Relaxed structures: Mg2ZrTiO6

In Mg2ZrTiO6, every Zr atom was replaced by Ge or Hf. Each began in the structure of Mg2ZrTiO6, and the atoms and the lattice relaxed within its symmetry.

Mg2GeTiO6 (P4/mmm), held on the lattice of Mg2ZrTiO6, relaxed in PBEsol (VASP):
{"group": "P4/mmm", "cell": {"a": 3.965, "c": 7.858}, "sites": [["Ge", "1c", 0.5, 0.5, 0], ["Mg", "2g", 0, 0, 0.2264], ["O", "2e", 0, 0.5, 0.5], ["O", "2f", 0, 0.5, 0], ["O", "2h", 0.5, 0.5, 0.2387], ["Ti", "1d", 0.5, 0.5, 0.5]]}
